Relaxed structures: TiSiC2

Hydrostatic pressure was applied to TiSiC2. The atoms and the lattice relaxed at each pressure.

TiSiC2 (P63mc), at 4 GPa, relaxed in PBE (VASP):
{"group": "P6_3mc", "cell": {"a": 3.217, "c": 10.323}, "sites": [["C", "2a", 0, 0, 0.4888], ["C", "2b", "1/3", "2/3", 0.2565], ["Si", "2b", "1/3", "2/3", 0.438], ["Ti", "2a", 0, 0, 0.1927]]}

TiSiC2 (P63mc), at 8 GPa, relaxed in PBE (VASP):
{"group": "P6_3mc", "cell": {"a": 3.199, "c": 10.229}, "sites": [["C", "2a", 0, 0, 0.4885], ["C", "2b", "1/3", "2/3", 0.2563], ["Si", "2b", "1/3", "2/3", 0.4384], ["Ti", "2a", 0, 0, 0.1928]]}

TiSiC2 (P63mc), at 12 GPa, relaxed in PBE (VASP):
{"group": "P6_3mc", "cell": {"a": 3.184, "c": 10.136}, "sites": [["C", "2a", 0, 0, 0.4882], ["C", "2b", "1/3", "2/3", 0.256], ["Si", "2b", "1/3", "2/3", 0.4387], ["Ti", "2a", 0, 0, 0.1931]]}
